Relaxed structures: V3TaNb2C6

In V3TaNb2C6, one Nb atom in 4 was replaced by Zr or W. All runs used one cell of 24 atoms, in which the atoms and the lattice relaxed.

V3TaNb2C6 (P-1), relaxed in r2SCAN:
{"group": "P-1", "cell": {"a": 3.068, "b": 5.261, "c": 8.086, "alpha": 71.42, "beta": 79.07, "gamma": 89.99}, "sites": [["C", "2i", 0.0842, 0.9058, 0.8318], ["C", "2i", 0.2479, 0.7618, 0.5038], ["C", "2i", 0.4187, 0.5738, 0.1628], ["Nb", "2i", 0.1671, 0.3332, 0.6659], ["Ta", "1d", 0.5, 0, 0], ["V", "1c", 0, 0.5, 0], ["V", "2i", 0.3333, 0.1673, 0.3333]]}

V3TaNb2C6 (P-1), relaxed in PBEsol:
{"group": "P-1", "cell": {"a": 3.047, "b": 5.224, "c": 8.032, "alpha": 71.44, "beta": 79.07, "gamma": 89.99}, "sites": [["C", "2i", 0.0846, 0.9049, 0.831], ["C", "2i", 0.2479, 0.7626, 0.504], ["C", "2i", 0.4187, 0.5724, 0.1628], ["Nb", "2i", 0.1671, 0.3333, 0.6659], ["Ta", "1d", 0.5, 0, 0], ["V", "1c", 0, 0.5, 0], ["V", "2i", 0.3333, 0.1673, 0.3331]]}

Zr substituting for Nb in V3TaNb2C6 (P-1), 1 in 4, relaxed in r2SCAN:
24
Lattice="-1.728 3.0785 4.9932 1.7291 3.0805 -4.9941 -7.9697 -1.5411 -0.0167" pbc="T T T"
C 0.226 3.08 -4.525
Nb -4.159 1.535 -3.35
C -5.676 3.077 -2.879
V -7.084 1.537 -2.51
C -0.532 1.511 -2.132
Zr -2.084 3.079 -1.671
C -3.631 1.511 -1.197
V -5.04 -0.002 -0.858
V -5.041 3.082 -0.851
C -6.469 1.54 -0.485
Ta -7.964 -0.004 -0.011
Ta -7.961 3.083 -0.011
C -1.486 3.079 0.501
V -2.949 1.538 0.828
V -2.944 4.616 0.829
C -4.381 -0.001 1.144
C -4.365 3.078 1.179
Nb -5.892 1.544 1.649
C -7.406 3.081 2.112
V -8.82 1.542 2.492
C -2.261 1.568 2.861
Nb -3.816 3.078 3.325
C -5.36 1.567 3.797
C -8.196 1.537 4.511

Zr substituting for Nb in V3TaNb2C6 (P-1), 1 in 4, relaxed in PBEsol:
24
Lattice="-1.7163 3.0578 4.9593 1.7174 3.0598 -4.9602 -7.916 -1.5308 -0.0166" pbc="T T T"
C 0.217 3.06 -4.49
Nb -4.133 1.525 -3.326
C -5.639 3.056 -2.853
V -7.041 1.527 -2.495
C -0.527 1.502 -2.125
Zr -2.071 3.058 -1.659
C -3.609 1.502 -1.184
C -3.608 4.615 -1.184
V -5.011 -0.003 -0.854
V -5.007 3.061 -0.845
C -6.419 1.53 -0.486
Ta -7.911 -0.004 -0.012
Ta -7.909 3.061 -0.011
C -1.484 3.059 0.502
V -2.925 1.526 0.823
V -2.922 4.587 0.824
C -4.349 -0.001 1.134
C -4.333 3.058 1.168
Nb -5.85 1.532 1.637
C -7.358 3.059 2.104
V -8.756 1.531 2.477
C -2.244 1.555 2.834
Nb -3.789 3.057 3.302
C -8.134 1.526 4.476

W substituting for Nb in V3TaNb2C6 (P-1), 1 in 4, relaxed in r2SCAN:
24
Lattice="-1.725 3.0693 4.963 1.7165 3.0561 -4.9578 -7.9211 -1.5203 -0.0146" pbc="T T T"
C 0.218 3.064 -4.498
C -2.607 3.056 -3.742
Nb -4.161 1.551 -3.284
C -5.65 3.071 -2.86
V 0.809 3.09 -2.489
C -0.593 1.569 -2.116
C -0.585 4.566 -2.107
W -2.146 3.104 -1.598
C -3.566 1.546 -1.179
C -3.58 4.594 -1.187
V -4.935 -0.057 -0.862
V -5.013 3.099 -0.84
C -6.428 1.546 -0.482
Ta -7.911 0.013 -0.032
Ta -0.032 4.602 0.023
C -1.507 3.059 0.458
V -2.891 1.507 0.812
V -2.947 4.616 0.815
C -4.346 3.079 1.174
Nb -5.826 1.536 1.633
C -7.376 3.064 2.114
V -8.729 1.491 2.445
Nb -3.769 3.065 3.288
C -8.152 1.543 4.486

W substituting for Nb in V3TaNb2C6 (P-1), 1 in 4, relaxed in PBEsol:
24
Lattice="-1.7084 3.0461 4.9306 1.7051 3.036 -4.9255 -7.8679 -1.5163 -0.0179" pbc="T T T"
C 0.211 3.039 -4.463
Nb -4.118 1.529 -3.282
C -5.612 3.043 -2.835
V 0.826 3.059 -2.472
C -0.578 1.547 -2.11
W -2.097 3.069 -1.625
C -3.543 1.537 -1.173
C -3.551 4.553 -1.177
V -4.924 -0.038 -0.835
V -4.966 3.064 -0.837
C -6.372 1.525 -0.485
Ta 0.002 1.522 -0.006
Ta -0.016 4.567 0.01
C -1.503 3.039 0.453
V -2.888 1.505 0.821
V -2.913 4.57 0.807
C -4.295 0 1.193
C -4.309 3.048 1.161
Nb -5.799 1.523 1.631
C -7.325 3.042 2.102
V -8.697 1.49 2.44
C -2.278 1.503 2.824
Nb -3.755 3.042 3.276
C -8.087 1.528 4.448
